Relaxed structures: Al2AsSb

One point defect at a time was put into Al2AsSb: Sb-on-Al antisite (next to 1 As and 3 Sb); As interstitial. The perfect cell has 36 atoms. Its lattice was held, and the atoms relaxed.

A neutral Sb-on-Al antisite (next to 1 As and 3 Sb) in Al2AsSb (P3m1), 36-atom cell, spin-polarized, relaxed in PBEsol (VASP):
{"group": "R3m", "cell": {"a": 12.529, "c": 20.668}, "sites": [["Al", "3a", 0, 0, 0.5061], ["Al", "3a", 0, 0, 0.8381], ["Al", "9b", 0.1085, 0.5542, 0.9978], ["Al", "9b", 0.1098, 0.5549, 0.6571], ["Al", "9b", 0.111, 0.5555, 0.3265], ["Al", "18c", 0.0004, 0.3311, 0.8401], ["As", "3a", 0, 0, 0.3087], ["As", "3a", 0, 0, 0.6257], ["As", "3a", 0, 0, 0.9579], ["As", "18c", 0.0001, 0.3345, 0.9589], ["Sb", "3a", 0, 0, 0.1735], ["Sb", "9b", 0.0932, 0.5466, 0.7849], ["Sb", "9b", 0.1097, 0.5549, 0.1261], ["Sb", "9b", 0.1111, 0.2221, 0.7893]]}

A neutral As interstitial in Al2AsSb (P3m1), 36-atom cell, relaxed in PBEsol (VASP):
37
Lattice="6.2644 -3.6168 6.8894 -6.2644 -3.6168 6.8894 0 -7.2335 -6.8894" pbc="T T T"
Al -0.124 -7.234 -3.289
As -1.068 -4.425 -1.239
As -0.041 -7.338 -0.824
Al 4.092 -9.654 -0.119
Al 1.982 -5.998 -0.119
Al -0.03 -2.364 -0.095
Al -4.211 -9.573 -0.048
Al -0.113 -9.645 -0.043
Al -2.124 -6.206 -0.011
Sb 4.072 -9.64 2.533
Sb 1.982 -6.022 2.532
Sb -4.274 -9.63 2.628
Sb -0.107 -9.642 2.623
Sb -2.192 -6.035 2.629
Sb -0.112 -2.41 2.55
Al 4.146 -7.184 3.518
Al 2.011 -10.827 3.609
Al -0.076 -7.214 3.609
Al -2.178 -3.604 3.605
Al 1.969 -3.625 3.601
Al -2.19 -10.844 3.654
Al -4.283 -7.232 3.675
As 3.93 -5.849 5.651
As -2.161 -10.828 6.111
As 2.016 -10.82 6.068
As -4.154 -7.165 6.127
As -0.066 -7.214 6.068
As -2.167 -3.597 6.081
As 1.921 -3.503 6.066
Al -0.06 -9.615 6.797
Al -2.099 -5.996 6.842
Al 1.86 -5.873 6.878
Sb -0.024 -9.593 9.436
Sb -2.181 -6.022 9.517
Sb 1.974 -6.016 9.519
Al -0.108 -7.228 10.564
As 0.014 -7.152 13.016
